Relaxed structures: ZrTa6C7

In ZrTa6C7, one C atom in 21 (site 4 of 4) was replaced by N or P. All runs used one cell of 42 atoms, in which the atoms and the lattice relaxed.

ZrTa6C7 (C2/m), relaxed in PBE:
{"group": "C2/m", "cell": {"a": 5.514, "b": 3.185, "c": 18.324, "beta": 95.79}, "sites": [["C", "2d", 0, 0.5, 0.5], ["C", "4i", 0.0727, 0, 0.2179], ["C", "4i", 0.1406, 0.5, 0.9223], ["C", "4i", 0.2136, 0, 0.641], ["Ta", "4i", 0.0705, 0.5, 0.712], ["Ta", "4i", 0.1433, 0, 0.4295], ["Ta", "4i", 0.2157, 0.5, 0.1468], ["Zr", "2a", 0, 0, 0]]}

N substituting for C (site 4 of 4) in ZrTa6C7 (C2/m), 1 in 21, relaxed in PBE:
42
Lattice="-0.0004 5.5137 0.0006 4.7744 2.7565 0.0011 -1.5946 -0.9207 -18.2006" pbc="T T T"
C 1.588 0.917 -16.794
C -0.004 3.674 -16.794
N 3.179 3.673 -16.776
Ta 1.545 2.73 -15.52
Ta 0.039 5.486 -15.518
Ta 3.178 5.561 -15.518
C -0.001 1.837 -14.248
C 1.587 4.594 -14.247
C 3.18 7.348 -14.246
Ta 3.181 3.674 -13.011
Ta 1.59 0.917 -12.949
Ta -0.002 3.675 -12.949
C -0.005 0.001 -11.673
C 1.591 2.756 -11.672
C 3.181 5.509 -11.672
Ta -0.009 1.833 -10.382
Ta 3.181 1.843 -10.383
Ta 1.595 4.59 -10.383
C 1.59 0.918 -9.103
C -0.002 3.675 -9.103
C 3.181 3.675 -9.1
Ta 1.589 2.755 -7.817
Ta 0.001 5.511 -7.818
Ta 3.181 5.516 -7.817
C -0.001 1.837 -6.53
C 3.182 1.839 -6.529
C 1.591 4.593 -6.529
Ta 1.588 0.919 -5.235
Ta -0.002 3.672 -5.235
Ta 3.186 3.678 -5.238
C -0.001 0.001 -3.961
C 1.591 2.757 -3.961
C 3.183 5.512 -3.96
Ta -0.001 1.838 -2.65
Ta 1.592 4.595 -2.672
Ta 3.183 7.351 -2.671
C 0 3.677 -1.401
C 3.182 3.675 -1.401
C 1.592 6.432 -1.401
Zr 1.599 2.761 -0.005
Zr 0 5.504 -0.004
Zr 3.174 5.519 -0.004

P substituting for C (site 4 of 4) in ZrTa6C7 (C2/m), 1 in 21, relaxed in PBE:
42
Lattice="-0.0005 5.5549 0.0003 4.81 2.777 0.0006 -1.6052 -0.9267 -18.3478" pbc="T T T"
C 1.601 0.924 -16.918
C -0.003 3.702 -16.918
P 3.204 3.702 -16.914
Ta 1.454 2.691 -15.549
Ta 0.141 5.466 -15.547
Ta 3.2 5.722 -15.546
C -0.032 1.833 -14.279
C 3.205 1.885 -14.278
C 1.631 4.611 -14.278
Ta 3.206 3.703 -13.067
Ta 1.604 0.926 -12.978
Ta 0 3.704 -12.978
C 1.599 2.775 -11.713
C 0 5.554 -11.714
C 3.206 5.556 -11.714
Ta -0.013 1.844 -10.429
Ta 3.205 1.862 -10.432
Ta 1.612 4.622 -10.432
C 1.603 0.925 -9.159
C -0.001 3.703 -9.159
C 3.206 3.703 -9.156
Ta 1.602 2.777 -7.882
Ta 0.001 5.553 -7.881
Ta 3.205 5.557 -7.881
C -0.001 1.851 -6.6
C 3.206 1.852 -6.598
C 1.603 4.628 -6.598
Ta 1.598 0.928 -5.31
Ta -0.001 3.697 -5.31
Ta 3.211 3.706 -5.315
C 1.607 2.78 -4.046
C -0.002 5.553 -4.045
C 3.204 5.554 -4.045
Ta 3.207 1.852 -2.765
Ta 1.604 4.629 -2.765
Ta -0.001 1.851 -2.737
C 1.584 0.937 -1.495
C 0 3.681 -1.495
C 3.227 3.715 -1.494
Zr 1.687 2.826 -0.113
Zr 0.001 5.459 -0.114
Zr 3.124 5.604 -0.114
